Tetragonal CaCo2Sn2 from first principles

CaCo2Sn2 was built from BaIr2Sn2 (I4/mmm) by replacing Ir by Co, then replacing Ba by Ca.

The geometry is from r2SCAN (our DFT code, 500 eV cutoff) under symmetry constraints. Single-point runs followed with PBEsol+SOC (VASP). Values from the hybrid HSE06 (our DFT code) and PBEsol (our DFT code) follow a separate relaxation.

Computing times, on virtual CPUs of a shared AMD EPYC server
Method | k-points | One run
r2SCAN (our DFT code) | 9×9×9 | 49 s on 1 CPU
PBEsol (our DFT code) | 9×9×9 | 32 s on 1 CPU
PBEsol+SOC (VASP) | 9×9×9 | not given
MS-PBEl (VASP) | 9×9×9 | not given
r2SCAN+rVV10 (our DFT code) | 9×9×9 | 55 s on 2 CPUs
HISS (our DFT code) | 7×7×7 | 60 s on 4 CPUs
HSE06 (our DFT code) | 7×7×7 | 43 s on 4 CPUs
PBEsol+DMFT (w2dynamics) | 10×10×10 | not given
One run is the wall time to compute the 5-atom cell from scratch, at fixed geometry with those k-points, plus any analysis of its bands, orbitals and charges, which differs between methods. DMFT's k-points and times are for primitive cells, which can have fewer atoms, and one run covers its bands and all the iterations of its loop.

The properties listed below are for a state with no moment on Co. HSE06 tends to make a metal's bands too wide and its moments too large, so a GGA is often nearer to measurement. The density of states is a broadened average over interpolated bands, and can be 20% or more from the value at the Fermi level itself.

Property | Method and value
Formation energy (eV/atom) | r2SCAN gives −0.092, HSE06 gives 0.049, PBEsol gives −0.210
Volume per atom (Å³) | r2SCAN gives 19.73, HSE06 gives 19.63, PBEsol gives 19.30
Bulk modulus (GPa) | PBEsol gives 87
Density of states at E_F (states/eV per atom) | r2SCAN gives 0.48, HSE06 gives 0.26, PBEsol gives 0.60, PBEsol+SOC gives 0.65
Shear modulus (GPa) | PBEsol gives 35
Debye temperature from elasticity (K) | PBEsol gives 283
Highest phonon at Γ (cm⁻¹) | r2SCAN gives 257, HSE06 gives 268, PBEsol gives 259

It has no band gap in r2SCAN, and the states at the Fermi level are mainly Co d. It has none in HISS or HSE06 either. Dynamical mean-field theory (PBEsol+DMFT in w2dynamics; U = 7.3 eV and J = 0.88 eV on Co d) describes the paramagnet at 600 K. Such results depend on U and J. The paramagnet is a Fermi liquid. It has a mass enhancement of 1.5 and no large unscreened d moment.

At 0 K, r2SCAN finds no imaginary vibration at the zone centre.

The crystal is tetragonal (I4/mmm). Its primitive cell in fractional coordinates:
a, b, c = 4.203, 4.203, 6.324 Å; α, β, γ = 109.41°, 70.59°, 90°
Sn 0.3677 0.6323 0.2647
Sn 0.6323 0.3677 0.7353
Ca 0 0 0
Co 0.75 0.75 0.5
Co 0.25 0.25 0.5